Crystal record: DyFe3B (Imma)

The starting structure is that of LaNi3B (Imma), with La replaced by Dy, and Ni replaced by Fe.

VASP relaxed the atoms and the lattice in PBE, with PBE PAW potentials (B, Fe_pv, Dy_3), a 520 eV cutoff, Gaussian smearing of 0.1 eV and 6×6×6 k-points along the computed cell's own vectors. The spins are collinear and spin–orbit coupling is left out, so no moment has an orbital part. An atom's moment is the part within a sphere round it, so the atoms' moments needn't add up to the cell's. In a test, such moments on V to Ni lay typically 0.2 to 0.4 μB from measured ordered moments. In a test, a search of spin orders like the one below ended with antiparallel spins for three in four known antiferromagnets, and with parallel ones for seven in eight ferromagnets.

Computing times, on virtual CPUs of a shared Intel Xeon server
Method | k-points | Work | Runs | Total CPU time
PBE (VASP) | 6×6×6 | 1 cell of 10 atoms, relaxed | 7 | 6.1 h
A total includes any relaxation, mostly from another method's geometry, and further runs for band edges, spin states, other properties or references, whose cells and meshes can differ.

The 4f electrons of Dy are frozen in the core, as in Dy³⁺, so no computed moment includes theirs. By Hund's rules the free ion has 10 μB, from spin and orbit together, and a crystal's field can lower that. The PBE formation energy is against the pure elements, each relaxed by the same method, and has no fitted corrections. In a test on known compounds, such values lay typically 0.05 eV per atom from measured enthalpies, and over 0.18 in one case of ten. It doesn't show whether the crystal is stable against other compounds.

The crystal is orthorhombic (Imma). Its 10-atom cell in extended XYZ format, in Å:
10
Lattice="-2.3997 3.7283 3.9783 2.3997 -3.7283 3.9783 2.3997 3.7283 -3.9783" pbc="T T T"
B 0 1.864 0.795
B 2.4 1.864 3.183
Fe 1.2 0.638 1.989
Fe 1.2 3.09 1.989
Fe -1.2 3.09 1.989
Fe 1.2 4.367 -1.989
Fe 0 0 0
Fe 0 3.728 0
Dy 0 1.864 4.57
Dy 2.4 1.864 -0.592

Spin moments in μB, without the 4f electrons of Dy, in the same order of atoms:
PBE: −0.12 −0.12 1.91 1.91 1.91 1.91 1.60 1.60 −0.28 −0.28

Property | Method and value
Net spin moment of the 10-atom cell, without the 4f electrons of Dy | PBE gives 9.84 μB
Formation energy | PBE gives −0.149 eV/atom
Volume | PBE gives 14.24 Å³ per atom

In PBE the state given has parallel spins, and no gap or one of under 0.1 eV. Its spins started with sizes of 3 μB on Fe. The crystal was first relaxed from a start with parallel spins, and two other patterns of signs were then tried at that geometry. The first state is the one given. The nearest other had antiparallel spins that cancel, and lay 25 meV per atom of Fe above it. An order that wasn't tried may lie lower. The relaxation kept the symmetry of the atoms and their starting spins. Any distortions of under 0.02 Å were then averaged out.